Relaxed structures: AcLaTl2Se4

In AcLaTl2Se4, a fraction x of the Se atoms was replaced by Te. Every composition used one cell of 8 atoms with 4 of these sites, and the atoms and the lattice relaxed.

AcLaTl2Se4 (P2/m), relaxed in PBEsol:
{"group": "P2/m", "cell": {"a": 7.669, "b": 4.429, "c": 7.926, "beta": 108.82}, "sites": [["Ac", "1g", 0.5, 0, 0.5], ["La", "1f", 0, 0.5, 0.5], ["Se", "2m", 0.2319, 0, 0.7169], ["Se", "2n", 0.2524, 0.5, 0.2793], ["Tl", "1a", 0, 0, 0], ["Tl", "1e", 0.5, 0.5, 0]]}

AcLaTl2Se4 (P2/m), relaxed in r2SCAN:
{"group": "P2/m", "cell": {"a": 7.783, "b": 4.494, "c": 8.091, "beta": 108.7}, "sites": [["Ac", "1g", 0.5, 0, 0.5], ["La", "1f", 0, 0.5, 0.5], ["Se", "2m", 0.2313, 0, 0.714], ["Se", "2n", 0.2538, 0.5, 0.2825], ["Tl", "1a", 0, 0, 0], ["Tl", "1e", 0.5, 0.5, 0]]}

AcLaTl2TeSe3 (Pm), relaxed in PBEsol:
{"group": "Pm", "cell": {"a": 7.76, "b": 4.493, "c": 8.061, "beta": 109.11}, "sites": [["Ac", "1a", 0.4982, 0, 0.4871], ["La", "1b", 0.9925, 0.5, 0.4925], ["Se", "1a", 0.7732, 0, 0.2898], ["Se", "1b", 0.2462, 0.5, 0.279], ["Se", "1b", 0.7409, 0.5, 0.7072], ["Te", "1a", 0.244, 0, 0.7441], ["Tl", "1a", 0.9853, 0, 0.9994], ["Tl", "1b", 0.5196, 0.5, 0.001]]}

AcLaTl2TeSe3 (Pm), relaxed in r2SCAN:
{"group": "Pm", "cell": {"a": 7.883, "b": 4.563, "c": 8.237, "beta": 109.01}, "sites": [["Ac", "1a", 0.4983, 0, 0.4872], ["La", "1b", 0.992, 0.5, 0.493], ["Se", "1a", 0.7739, 0, 0.2933], ["Se", "1b", 0.2472, 0.5, 0.2831], ["Se", "1b", 0.739, 0.5, 0.7032], ["Te", "1a", 0.2436, 0, 0.7418], ["Tl", "1a", 0.9862, 0, 0.0001], ["Tl", "1b", 0.5199, 0.5, 0.9984]]}

AcLaTl2Te2Se2 (P2/m), relaxed in PBEsol:
{"group": "P2/m", "cell": {"a": 7.876, "b": 4.532, "c": 8.238, "beta": 108.06}, "sites": [["Ac", "1g", 0.5, 0, 0.5], ["La", "1f", 0, 0.5, 0.5], ["Se", "2m", 0.2275, 0, 0.7025], ["Te", "2n", 0.2479, 0.5, 0.2592], ["Tl", "1a", 0, 0, 0], ["Tl", "1e", 0.5, 0.5, 0]]}

AcLaTl2Te2Se2 (P2/m), relaxed in r2SCAN:
{"group": "P2/m", "cell": {"a": 8.008, "b": 4.611, "c": 8.412, "beta": 108.0}, "sites": [["Ac", "1g", 0.5, 0, 0.5], ["La", "1f", 0, 0.5, 0.5], ["Se", "2m", 0.2268, 0, 0.6982], ["Te", "2n", 0.2497, 0.5, 0.2623], ["Tl", "1a", 0, 0, 0], ["Tl", "1e", 0.5, 0.5, 0]]}

AcLaTl2Te3Se (Pm), relaxed in PBEsol:
{"group": "Pm", "cell": {"a": 7.959, "b": 4.597, "c": 8.3, "beta": 108.3}, "sites": [["Ac", "1a", 0.5039, 0, 0.49], ["La", "1b", 0.9919, 0.5, 0.4902], ["Se", "1a", 0.7783, 0, 0.3015], ["Te", "1a", 0.239, 0, 0.7313], ["Te", "1b", 0.2461, 0.5, 0.2583], ["Te", "1b", 0.7491, 0.5, 0.7316], ["Tl", "1a", 0.9894, 0, 0.0013], ["Tl", "1b", 0.5023, 0.5, 0.9959]]}

AcLaTl2Te3Se (Pm), relaxed in r2SCAN:
{"group": "Pm", "cell": {"a": 8.108, "b": 4.682, "c": 8.482, "beta": 108.21}, "sites": [["Ac", "1a", 0.5046, 0, 0.4902], ["La", "1b", 0.9918, 0.5, 0.4908], ["Se", "1a", 0.7803, 0, 0.307], ["Te", "1a", 0.2389, 0, 0.7277], ["Te", "1b", 0.2482, 0.5, 0.2627], ["Te", "1b", 0.7471, 0.5, 0.728], ["Tl", "1a", 0.9898, 0, 0.0014], ["Tl", "1b", 0.4993, 0.5, 0.9923]]}

AcLaTl2Te4 (P2/m), relaxed in PBEsol:
{"group": "P2/m", "cell": {"a": 8.053, "b": 4.654, "c": 8.389, "beta": 108.67}, "sites": [["Ac", "1g", 0.5, 0, 0.5], ["La", "1f", 0, 0.5, 0.5], ["Te", "2m", 0.2356, 0, 0.7283], ["Te", "2n", 0.2485, 0.5, 0.2675], ["Tl", "1a", 0, 0, 0], ["Tl", "1e", 0.5, 0.5, 0]]}

AcLaTl2Te4 (P2/m), relaxed in r2SCAN:
{"group": "P2/m", "cell": {"a": 8.221, "b": 4.748, "c": 8.561, "beta": 108.67}, "sites": [["Ac", "1g", 0.5, 0, 0.5], ["La", "1f", 0, 0.5, 0.5], ["Te", "2m", 0.2347, 0, 0.724], ["Te", "2n", 0.2505, 0.5, 0.2721], ["Tl", "1a", 0, 0, 0], ["Tl", "1e", 0.5, 0.5, 0]]}
